Ca4CdSn2 (R-3m)

This crystal was modelled from Ca4ZnSn2 (R-3m) by replacing Zn by Cd.

VASP relaxed the cell in r2SCAN, with PBE PAW potentials (Ca_sv, Cd, Sn_d), a 520 eV cutoff, Gaussian smearing of 0.1 eV. A copy was also relaxed with PBEsol (GPAW) and the machine-learned potential PET-OMat-S.

Computing times, on virtual CPUs of a shared AMD EPYC server
Method | k-points | One run
r2SCAN (VASP) | 9×9×9 | not given
PBEsol (GPAW) | 9×9×9 | 7.5 min on 8 CPUs
MS1 (VASP) | 9×9×9 | not given
PET-OMat-S | n/a | under 1 s on 1 CPU
One run is the wall time to compute the 7-atom cell from scratch, at fixed geometry with those k-points, plus any analysis of its bands, orbitals and charges, which differs between methods.

The density of states is a broadened average over interpolated bands, and can be 20% or more from the value at the Fermi level itself.

The crystal is trigonal (R-3m). Its primitive cell in extended XYZ format, in Å:
7
Lattice="2.6923 4.6632 0 -2.6923 4.6632 0 0 -3.1088 8.7695" pbc="T T T"
Ca 0 0 3.297
Ca 0 6.218 5.473
Ca 0 3.109 1.118
Ca 0 3.109 7.652
Cd 0 0 0
Sn 0 0 6.546
Sn 0 6.218 2.223

Property | Method and value
Formation energy (eV/atom) | r2SCAN gives −0.664, PBEsol gives −0.600, PET-OMat-S gives −0.587
Volume per atom (Å³) | r2SCAN gives 31.46, PBEsol gives 30.28, PET-OMat-S gives 31.83
Bulk modulus (GPa) | PET-OMat-S gives 32
Density of states at E_F (states/eV per atom) | r2SCAN gives 0.16, PBEsol gives 0.21

It has no band gap in r2SCAN.

At 0 K, PET-OMat-S finds no imaginary vibration in a supercell of 28 atoms.